Relaxed structures: ScCu4P2

One point defect at a time was put into ScCu4P2: Sc vacancy; Cu vacancy; P-on-Cu antisite. The perfect cell has 28 atoms. Its lattice was held, and the atoms relaxed.

A neutral Sc vacancy in ScCu4P2 (P42/mnm), 28-atom cell, relaxed in r2SCAN:
{"group": "Immm", "cell": {"a": 7.399, "b": 10.014, "c": 10.014}, "sites": [["Cu", "8l", 0, 0.211, 0.3756], ["Cu", "8l", 0, 0.2899, 0.1247], ["Cu", "16o", 0.2466, 0.1246, 0.2089], ["P", "4i", 0, 0, 0.2932], ["P", "4j", 0, 0.5, 0.2176], ["P", "8n", 0.2493, 0.2833, 0.5], ["Sc", "2b", 0, 0.5, 0.5], ["Sc", "4f", 0.246, 0, 0.5]]}

A neutral Sc vacancy in ScCu4P2 (P42/mnm), 28-atom cell, relaxed in PBEsol:
{"group": "Immm", "cell": {"a": 7.342, "b": 9.948, "c": 9.948}, "sites": [["Cu", "8l", 0, 0.2115, 0.3757], ["Cu", "8l", 0, 0.2899, 0.1246], ["Cu", "16o", 0.247, 0.1247, 0.2099], ["P", "4i", 0, 0, 0.2924], ["P", "4j", 0, 0.5, 0.2176], ["P", "8n", 0.2498, 0.2843, 0.5], ["Sc", "2b", 0, 0.5, 0.5], ["Sc", "4f", 0.2469, 0, 0.5]]}

A neutral Cu vacancy in ScCu4P2 (P42/mnm), 28-atom cell, relaxed in r2SCAN:
27
Lattice="0 0 7.3992 7.0812 0 -3.6996 0 7.0812 -3.6996" pbc="T T T"
Cu 6.487 4.717 -5.563
Cu 4.703 6.473 -5.549
Cu 5.913 2.907 -3.7
P 5.075 5.014 -3.7
Cu 2.943 5.914 -3.7
Cu 4.703 6.473 -1.85
P 5.604 1.485 -1.846
Sc 3.518 3.545 -1.845
Cu 6.487 4.717 -1.836
P 1.504 5.568 -1.839
Sc 0.027 0.003 0
Cu 4.124 1.185 0
P 2.034 2.218 0
Cu 5.916 2.935 0
P 5.003 5.038 0
Cu 2.858 5.838 0
Sc 0.038 7.056 0
Cu 2.367 0.612 1.795
P 5.604 1.485 1.846
Cu 0.62 2.392 1.83
Sc 3.518 3.545 1.845
P 1.504 5.568 1.839
Cu 4.138 1.14 3.7
P 2.047 2.014 3.7
Cu 1.173 4.133 3.7
Cu 2.367 0.612 5.604
Cu 0.62 2.392 5.569

A neutral Cu vacancy in ScCu4P2 (P42/mnm), 28-atom cell, relaxed in PBEsol:
27
Lattice="0 0 7.3419 7.0344 0 -3.671 0 7.0344 -3.671" pbc="T T T"
Cu 6.438 4.682 -5.512
Cu 4.663 6.425 -5.505
Cu 5.884 2.888 -3.671
P 5.036 4.986 -3.671
Cu 2.911 5.878 -3.671
P 5.565 1.476 -1.833
Sc 3.506 3.519 -1.837
Cu 6.438 4.682 -1.83
P 1.495 5.52 -1.815
Cu 4.663 6.425 -1.837
Sc 0.021 0 0
Cu 4.1 1.176 0
P 2.021 2.218 0
Cu 5.883 2.909 0
P 4.983 5.007 0
Cu 2.844 5.797 0
Sc 0.033 7.02 0
Cu 2.348 0.611 1.78
P 5.565 1.476 1.833
Cu 0.621 2.386 1.815
Sc 3.506 3.519 1.837
P 1.495 5.52 1.815
Cu 4.115 1.129 3.671
P 2.029 1.996 3.671
Cu 1.163 4.111 3.671
Cu 0.621 2.386 5.527
Cu 2.348 0.611 5.562

A neutral P-on-Cu antisite in ScCu4P2 (P42/mnm), 28-atom cell, relaxed in r2SCAN:
28
Lattice="0 0 7.3992 7.0812 0 -3.6996 0 7.0812 -3.6996" pbc="T T T"
Cu 6.412 4.765 -5.604
Cu 4.672 6.5 -5.58
Cu 6.026 3.008 -3.7
P 5.017 5.061 -3.7
Cu 2.932 5.963 -3.7
P 5.636 1.518 -1.857
P 1.382 5.73 -1.915
Sc 3.503 3.536 -1.83
Cu 6.412 4.765 -1.796
Cu 4.672 6.5 -1.819
Sc 7.055 0.019 0
Sc 0.003 0.055 0
Cu 4.286 1.132 0
P 2.175 1.651 0
Cu 5.881 2.989 0
P 1.33 3.646 0
P 4.914 5.061 0
Cu 2.694 5.673 0
Sc 3.503 3.536 1.83
P 5.636 1.518 1.857
Cu 0.636 2.429 1.918
P 1.382 5.73 1.915
Cu 2.417 0.615 2.002
Cu 4.24 1.235 3.7
P 2.124 2.15 3.7
Cu 1.145 4.226 3.7
Cu 2.417 0.615 5.397
Cu 0.636 2.429 5.481

A neutral P-on-Cu antisite in ScCu4P2 (P42/mnm), 28-atom cell, relaxed in PBEsol:
28
Lattice="0 0 7.3419 7.0344 0 -3.671 0 7.0344 -3.671" pbc="T T T"
Cu 6.397 4.698 -5.535
Cu 4.655 6.433 -5.526
Sc 7.027 0.043 -3.671
Cu 5.905 2.94 -3.671
P 4.976 5.019 -3.671
Cu 2.907 5.944 -3.671
P 1.414 5.662 -1.891
P 5.588 1.487 -1.84
Sc 3.483 3.524 -1.822
Cu 6.397 4.698 -1.807
Cu 4.655 6.433 -1.816
Sc 7.015 0.025 0
Cu 4.208 1.138 0
P 2.104 1.764 0
Cu 5.873 2.931 0
P 1.211 3.825 0
P 4.928 5.002 0
Cu 2.771 5.733 0
P 5.588 1.487 1.84
Sc 3.483 3.524 1.822
Cu 2.404 0.616 1.945
Cu 0.644 2.387 1.858
P 1.414 5.662 1.891
Cu 4.18 1.17 3.671
P 2.097 2.117 3.671
Cu 1.146 4.182 3.671
Cu 2.404 0.616 5.397
Cu 0.644 2.387 5.484
